Relaxed structures: YTaO4

The amount of La in YTaO4 was varied, by putting it in place of one Y atom in cells of 48 and 24 atoms. In each cell the atoms and the lattice relaxed.

La substituting for Y in YTaO4 (C2/c), 12.5% La, relaxed in HSE06:
{"group": "C2", "cell": {"a": 15.594, "b": 11.026, "c": 7.732, "beta": 116.33}, "sites": [["La", "2a", 0, 0.8203, 0], ["O", "4c", 0.0043, 0.2211, 0.2358], ["O", "4c", 0.0052, 0.7125, 0.7301], ["O", "4c", 0.0239, 0.9835, 0.8091], ["O", "4c", 0.0249, 0.4775, 0.319], ["O", "4c", 0.101, 0.3963, 0.0554], ["O", "4c", 0.1011, 0.8928, 0.554], ["O", "4c", 0.1201, 0.1572, 0.6373], ["O", "4c", 0.1252, 0.6546, 0.1463], ["O", "4c", 0.1286, 0.1565, 0.1103], ["O", "4c", 0.1337, 0.6535, 0.615], ["O", "4c", 0.1476, 0.3956, 0.6941], ["O", "4c", 0.1554, 0.8998, 0.2026], ["O", "4c", 0.225, 0.9808, 0.9283], ["O", "4c", 0.2265, 0.4783, 0.4302], ["O", "4c", 0.2425, 0.2194, 0.5092], ["O", "4c", 0.2462, 0.7206, 0.0155], ["Ta", "2a", 0, 0.2888, 0], ["Ta", "2b", 0, 0.7867, 0.5], ["Ta", "4c", 0.1256, 0.0904, 0.8745], ["Ta", "4c", 0.126, 0.5846, 0.3784], ["Ta", "4c", 0.2478, 0.2871, 0.7454], ["Y", "2b", 0, 0.3202, 0.5], ["Y", "4c", 0.1257, 0.0573, 0.3767], ["Y", "4c", 0.1258, 0.553, 0.8749], ["Y", "4c", 0.2498, 0.3195, 0.2495]]}

La substituting for Y in YTaO4 (C2/c), 12.5% La, relaxed in PBEsol:
{"group": "C2", "cell": {"a": 15.555, "b": 10.963, "c": 7.71, "beta": 116.49}, "sites": [["La", "2a", 0, 0.8202, 0], ["O", "4c", 0.0045, 0.2203, 0.2369], ["O", "4c", 0.0053, 0.7118, 0.7313], ["O", "4c", 0.0235, 0.9815, 0.8079], ["O", "4c", 0.0244, 0.4758, 0.3184], ["O", "4c", 0.1014, 0.398, 0.0558], ["O", "4c", 0.1015, 0.8946, 0.554], ["O", "4c", 0.12, 0.1578, 0.6362], ["O", "4c", 0.1253, 0.6551, 0.1452], ["O", "4c", 0.1288, 0.1571, 0.1116], ["O", "4c", 0.1337, 0.6543, 0.6162], ["O", "4c", 0.1473, 0.3973, 0.694], ["O", "4c", 0.1549, 0.9017, 0.2015], ["O", "4c", 0.2254, 0.9791, 0.9283], ["O", "4c", 0.2269, 0.4766, 0.4307], ["O", "4c", 0.2427, 0.2188, 0.5084], ["O", "4c", 0.2459, 0.72, 0.0141], ["Ta", "2a", 0, 0.289, 0], ["Ta", "2b", 0, 0.787, 0.5], ["Ta", "4c", 0.1256, 0.0901, 0.8747], ["Ta", "4c", 0.126, 0.5845, 0.3785], ["Ta", "4c", 0.248, 0.2873, 0.7457], ["Y", "2b", 0, 0.32, 0.5], ["Y", "4c", 0.1257, 0.0574, 0.3768], ["Y", "4c", 0.1258, 0.5535, 0.8751], ["Y", "4c", 0.2498, 0.3193, 0.2495]]}

La substituting for Y in YTaO4 (C2/c), 12.5% La, relaxed in r2SCAN:
{"group": "C2", "cell": {"a": 15.652, "b": 11.035, "c": 7.725, "beta": 116.32}, "sites": [["La", "2a", 0, 0.8198, 0], ["O", "4c", 0.0053, 0.221, 0.2359], ["O", "4c", 0.0062, 0.7124, 0.7296], ["O", "4c", 0.0238, 0.9826, 0.8079], ["O", "4c", 0.0246, 0.4767, 0.3185], ["O", "4c", 0.1011, 0.397, 0.0559], ["O", "4c", 0.1014, 0.8937, 0.5542], ["O", "4c", 0.1193, 0.1572, 0.6373], ["O", "4c", 0.1245, 0.6543, 0.1466], ["O", "4c", 0.1295, 0.1565, 0.1103], ["O", "4c", 0.1351, 0.6533, 0.6155], ["O", "4c", 0.1475, 0.3964, 0.6938], ["O", "4c", 0.1552, 0.9009, 0.2016], ["O", "4c", 0.2252, 0.98, 0.9286], ["O", "4c", 0.2267, 0.4775, 0.4308], ["O", "4c", 0.2414, 0.2199, 0.509], ["O", "4c", 0.2452, 0.7205, 0.0153], ["Ta", "2a", 0, 0.29, 0], ["Ta", "2b", 0, 0.7885, 0.5], ["Ta", "4c", 0.1258, 0.0891, 0.8746], ["Ta", "4c", 0.126, 0.5832, 0.3786], ["Ta", "4c", 0.2478, 0.2884, 0.7455], ["Y", "2b", 0, 0.3194, 0.5], ["Y", "4c", 0.1257, 0.058, 0.3766], ["Y", "4c", 0.1259, 0.5538, 0.8751], ["Y", "4c", 0.2497, 0.3188, 0.2495]]}

La substituting for Y in YTaO4 (C2/c), 25% La, relaxed in HSE06:
24
Lattice="0.2231 -5.5421 3.8781 0.2231 5.5421 3.8781 -7.0368 0 -0.035" pbc="T T T"
O -2.485 -0.372 0.81
Ta -4.342 1.116 0.948
O -6.199 -0.372 1.085
O -1.077 3.244 2.536
O -4.592 -2.272 2.619
O -4.176 0.306 2.688
Y -2.449 -1.467 2.897
Ta -6.014 -1.104 2.868
Y -6.013 4.075 2.877
O -0.795 0.368 3.043
O -3.869 3.27 3.155
O -0.348 -2.299 3.272
O -6.305 2.341 4.431
O -2.715 -3.263 4.466
O -5.89 -0.353 4.661
Y -0.601 -4.084 4.843
Ta -0.601 1.094 4.843
La -4.119 1.477 4.826
O -2.349 -0.353 4.99
O -5.524 -3.263 5.186
O -1.933 2.341 5.221
O -0.406 0.368 6.643
Ta -2.224 -1.104 6.783
O -4.063 0.306 6.964

La substituting for Y in YTaO4 (C2/c), 25% La, relaxed in PBEsol:
24
Lattice="0.2173 -5.5085 3.8673 0.2173 5.5085 3.8673 -7.0073 0 -0.026" pbc="T T T"
O -2.476 -0.36 0.821
Ta -4.325 1.111 0.951
O -6.175 -0.36 1.08
O -1.07 3.205 2.529
O -4.57 -2.281 2.625
O -4.16 0.294 2.695
Y -2.444 -1.455 2.895
Ta -5.993 -1.099 2.866
Y -5.99 4.054 2.874
O -0.796 0.36 3.027
O -3.863 3.228 3.143
O -0.356 -2.303 3.266
O -6.278 2.348 4.429
O -2.703 -3.224 4.454
O -5.871 -0.346 4.665
Y -0.604 -4.061 4.831
Ta -0.604 1.089 4.831
La -4.108 1.467 4.818
O -2.345 -0.346 4.971
O -5.513 -3.224 5.182
O -1.938 2.348 5.206
O -0.413 0.36 6.635
Ta -2.223 -1.099 6.769
O -4.056 0.294 6.941

La substituting for Y in YTaO4 (C2/c), 25% La, relaxed in r2SCAN:
24
Lattice="0.2185 -5.5464 3.8745 0.2185 5.5464 3.8745 -7.0647 0 -0.025" pbc="T T T"
O -2.478 -0.374 0.806
Ta -4.361 1.135 0.953
O -6.244 -0.374 1.1
O -1.08 3.237 2.536
O -4.612 -2.284 2.631
O -4.182 0.303 2.681
Y -2.462 -1.459 2.898
Ta -6.044 -1.121 2.873
Y -6.041 4.088 2.882
O -0.819 0.371 3.048
O -3.891 3.262 3.149
O -0.358 -2.31 3.269
O -6.334 2.354 4.441
O -2.728 -3.256 4.465
O -5.912 -0.356 4.658
Y -0.61 -4.095 4.84
Ta -0.61 1.109 4.84
La -4.142 1.471 4.827
O -2.372 -0.356 4.997
O -5.557 -3.256 5.19
O -1.95 2.354 5.214
O -0.401 0.371 6.632
Ta -2.241 -1.121 6.782
O -4.103 0.303 6.974
